Relaxed structures: ZrRuSi

Biaxial strain was applied to ZrRuSi in the (11-20) plane. Positive strain is tensile. The atoms and the rest of the lattice relaxed, so that the only stress is the imposed one.

ZrRuSi (P-62m), unstable to distortion according to a learned potential, relaxed in revTPSS (VASP):
{"group": "P-62m", "cell": {"a": 6.663, "c": 3.672}, "sites": [["Ru", "3f", 0, 0.244, 0], ["Si", "1b", 0, 0, 0.5], ["Si", "2c", "1/3", "2/3", 0], ["Zr", "3g", 0, 0.5862, 0.5]]}

ZrRuSi (P-62m), unstable to distortion according to a learned potential, relaxed in PBE (SIESTA):
{"group": "P-62m", "cell": {"a": 6.718, "c": 3.714}, "sites": [["Ru", "3f", 0, 0.2445, 0], ["Si", "1b", 0, 0, 0.5], ["Si", "2c", "1/3", "2/3", 0], ["Zr", "3g", 0, 0.5855, 0.5]]}

ZrRuSi (P-62m), +1% biaxial strain in the (11-20) plane, relaxed in r2SCAN (VASP):
{"group": "Amm2", "cell": {"a": 3.734, "b": 11.686, "c": 6.63}, "sites": [["Ru", "2a", 0, 0, 0.2451], ["Ru", "4d", 0, 0.1217, 0.8786], ["Si", "2b", 0.5, 0, 0.0016], ["Si", "4d", 0, 0.1664, 0.5001], ["Zr", "2b", 0.5, 0, 0.5833], ["Zr", "4e", 0.5, 0.2079, 0.2064]]}

ZrRuSi (P-62m), +1% biaxial strain in the (11-20) plane, relaxed in PBEsol (GPAW):
{"group": "Amm2", "cell": {"a": 3.712, "b": 11.612, "c": 6.587}, "sites": [["Ru", "2a", 0, 0, 0.2452], ["Ru", "4d", 0, 0.1218, 0.8786], ["Si", "2b", 0.5, 0, 0.0014], ["Si", "4d", 0, 0.1664, 0.5001], ["Zr", "2b", 0.5, 0, 0.5833], ["Zr", "4e", 0.5, 0.2079, 0.2063]]}

ZrRuSi (P-62m), +2% biaxial strain in the (11-20) plane, relaxed in r2SCAN (VASP):
{"group": "Amm2", "cell": {"a": 3.771, "b": 11.802, "c": 6.58}, "sites": [["Ru", "2a", 0, 0, 0.2462], ["Ru", "4d", 0, 0.1214, 0.8792], ["Si", "2b", 0.5, 0, 0.0032], ["Si", "4d", 0, 0.1661, 0.5002], ["Zr", "2b", 0.5, 0, 0.5812], ["Zr", "4e", 0.5, 0.2085, 0.2053]]}

ZrRuSi (P-62m), +2% biaxial strain in the (11-20) plane, relaxed in PBEsol (GPAW):
{"group": "Amm2", "cell": {"a": 3.749, "b": 11.727, "c": 6.537}, "sites": [["Ru", "2a", 0, 0, 0.2463], ["Ru", "4d", 0, 0.1214, 0.8794], ["Si", "2b", 0.5, 0, 0.003], ["Si", "4d", 0, 0.1662, 0.5001], ["Zr", "2b", 0.5, 0, 0.5811], ["Zr", "4e", 0.5, 0.2085, 0.2053]]}

ZrRuSi (P-62m), +3% biaxial strain in the (11-20) plane, relaxed in r2SCAN (VASP):
{"group": "Amm2", "cell": {"a": 3.808, "b": 11.918, "c": 6.531}, "sites": [["Ru", "2a", 0, 0, 0.2474], ["Ru", "4d", 0, 0.1211, 0.8799], ["Si", "2b", 0.5, 0, 0.0049], ["Si", "4d", 0, 0.1657, 0.5004], ["Zr", "2b", 0.5, 0, 0.579], ["Zr", "4e", 0.5, 0.209, 0.2041]]}

ZrRuSi (P-62m), +3% biaxial strain in the (11-20) plane, relaxed in PBEsol (GPAW):
{"group": "Amm2", "cell": {"a": 3.786, "b": 11.842, "c": 6.488}, "sites": [["Ru", "2a", 0, 0, 0.2475], ["Ru", "4d", 0, 0.1211, 0.8802], ["Si", "2b", 0.5, 0, 0.0046], ["Si", "4d", 0, 0.1659, 0.5002], ["Zr", "2b", 0.5, 0, 0.5789], ["Zr", "4e", 0.5, 0.209, 0.2041]]}

ZrRuSi (P-62m), +3% biaxial strain in the (11-20) plane, relaxed in revTPSS (VASP):
{"group": "Amm2", "cell": {"a": 3.783, "b": 11.887, "c": 6.516}, "sites": [["Ru", "2a", 0, 0, 0.247], ["Ru", "4d", 0, 0.1209, 0.88], ["Si", "2b", 0.5, 0, 0.0049], ["Si", "4d", 0, 0.1659, 0.5], ["Zr", "2b", 0.5, 0, 0.5804], ["Zr", "4e", 0.5, 0.2086, 0.2038]]}

ZrRuSi (P-62m), +3% biaxial strain in the (11-20) plane, relaxed in PBE (SIESTA):
{"group": "Amm2", "cell": {"a": 3.824, "b": 11.986, "c": 6.567}, "sites": [["Ru", "2a", 0, 0, 0.2479], ["Ru", "4d", 0, 0.1213, 0.8802], ["Si", "2b", 0.5, 0, 0.0045], ["Si", "4d", 0, 0.1659, 0.5], ["Zr", "2b", 0.5, 0, 0.5792], ["Zr", "4e", 0.5, 0.2089, 0.204]]}

ZrRuSi (P-62m), +3% biaxial strain in the (11-20) plane, other dimensions held, relaxed in r2SCAN (VASP):
{"group": "Amm2", "cell": {"a": 3.808, "b": 11.918, "c": 6.68}, "sites": [["Ru", "2a", 0, 0, 0.2452], ["Ru", "4d", 0, 0.1211, 0.8793], ["Si", "2b", 0.5, 0, 0.0026], ["Si", "4d", 0, 0.1661, 0.5004], ["Zr", "2b", 0.5, 0, 0.582], ["Zr", "4e", 0.5, 0.2081, 0.2054]]}

ZrRuSi (P-62m), +3% biaxial strain in the (11-20) plane, other dimensions held, relaxed in PBEsol (GPAW):
{"group": "Amm2", "cell": {"a": 3.786, "b": 11.842, "c": 6.638}, "sites": [["Ru", "2a", 0, 0, 0.2453], ["Ru", "4d", 0, 0.1211, 0.8795], ["Si", "2b", 0.5, 0, 0.0024], ["Si", "4d", 0, 0.1662, 0.5003], ["Zr", "2b", 0.5, 0, 0.5818], ["Zr", "4e", 0.5, 0.2081, 0.2055]]}
